Relaxed structures: AgCu8

A uniaxial stress strained AgCu8 along [1-100]. Positive strain is tensile. Indices refer to the conventional cell of the ordered crystal (P-31m). On the cubic axes of the simpler crystal in which Cu and Ag aren't told apart, [1-100] is of the type <110>. The atoms and the rest of the lattice relaxed, so that the only stress is the imposed one.

AgCu8 (P-31m), -0.5% uniaxial strain along [1-100], relaxed in r2SCAN (VASP):
{"group": "C2/m", "cell": {"a": 4.491, "b": 7.722, "c": 6.302, "beta": 90.17}, "sites": [["Ag", "2a", 0, 0, 0], ["Cu", "4g", 0, 0.3337, 0], ["Cu", "4i", 0.1602, 0.5, 0.6607], ["Cu", "8j", 0.1699, 0.1698, 0.6608]]}

AgCu8 (P-31m), -0.5% uniaxial strain along [1-100], relaxed in PBEsol (VASP):
{"group": "C2/m", "cell": {"a": 4.469, "b": 7.686, "c": 6.272, "beta": 90.16}, "sites": [["Ag", "2a", 0, 0, 0], ["Cu", "4g", 0, 0.3337, 0], ["Cu", "4i", 0.1603, 0.5, 0.6613], ["Cu", "8j", 0.1698, 0.1697, 0.6613]]}

AgCu8 (P-31m), +0.5% uniaxial strain along [1-100], relaxed in r2SCAN (VASP):
{"group": "C2/m", "cell": {"a": 4.472, "b": 7.8, "c": 6.29, "beta": 90.17}, "sites": [["Ag", "2a", 0, 0, 0], ["Cu", "4g", 0, 0.333, 0], ["Cu", "4i", 0.1602, 0.5, 0.3392], ["Cu", "8j", 0.1699, 0.17, 0.3392]]}

AgCu8 (P-31m), +0.5% uniaxial strain along [1-100], relaxed in PBEsol (VASP):
{"group": "C2/m", "cell": {"a": 4.451, "b": 7.763, "c": 6.258, "beta": 90.16}, "sites": [["Ag", "2a", 0, 0, 0], ["Cu", "4g", 0, 0.333, 0], ["Cu", "4i", 0.1603, 0.5, 0.3387], ["Cu", "8j", 0.1699, 0.1699, 0.3387]]}

AgCu8 (P-31m), +1% uniaxial strain along [1-100], relaxed in r2SCAN (VASP):
{"group": "C2/m", "cell": {"a": 4.462, "b": 7.839, "c": 6.284, "beta": 90.37}, "sites": [["Ag", "2a", 0, 0, 0], ["Cu", "4g", 0, 0.3327, 0], ["Cu", "4i", 0.1602, 0.5, 0.3392], ["Cu", "8j", 0.1699, 0.1701, 0.3392]]}

AgCu8 (P-31m), +1% uniaxial strain along [1-100], relaxed in PBEsol (VASP):
{"group": "C2/m", "cell": {"a": 4.441, "b": 7.802, "c": 6.252, "beta": 90.34}, "sites": [["Ag", "2a", 0, 0, 0], ["Cu", "4g", 0, 0.3326, 0], ["Cu", "4i", 0.1604, 0.5, 0.3386], ["Cu", "8j", 0.1699, 0.17, 0.3387]]}

AgCu8 (P-31m), +1% uniaxial strain along [1-100], other dimensions held, relaxed in r2SCAN (VASP):
{"group": "C2/m", "cell": {"a": 4.481, "b": 7.839, "c": 6.297, "beta": 90.0}, "sites": [["Ag", "2a", 0, 0, 0], ["Cu", "4g", 0, 0.3329, 0], ["Cu", "4i", 0.1602, 0.5, 0.3393], ["Cu", "8j", 0.1701, 0.1701, 0.3392]]}

AgCu8 (P-31m), +1% uniaxial strain along [1-100], other dimensions held, relaxed in PBEsol (VASP):
{"group": "C2/m", "cell": {"a": 4.46, "b": 7.802, "c": 6.265, "beta": 90.0}, "sites": [["Ag", "2a", 0, 0, 0], ["Cu", "4g", 0, 0.3328, 0], ["Cu", "4i", 0.1604, 0.5, 0.3388], ["Cu", "8j", 0.17, 0.17, 0.3387]]}
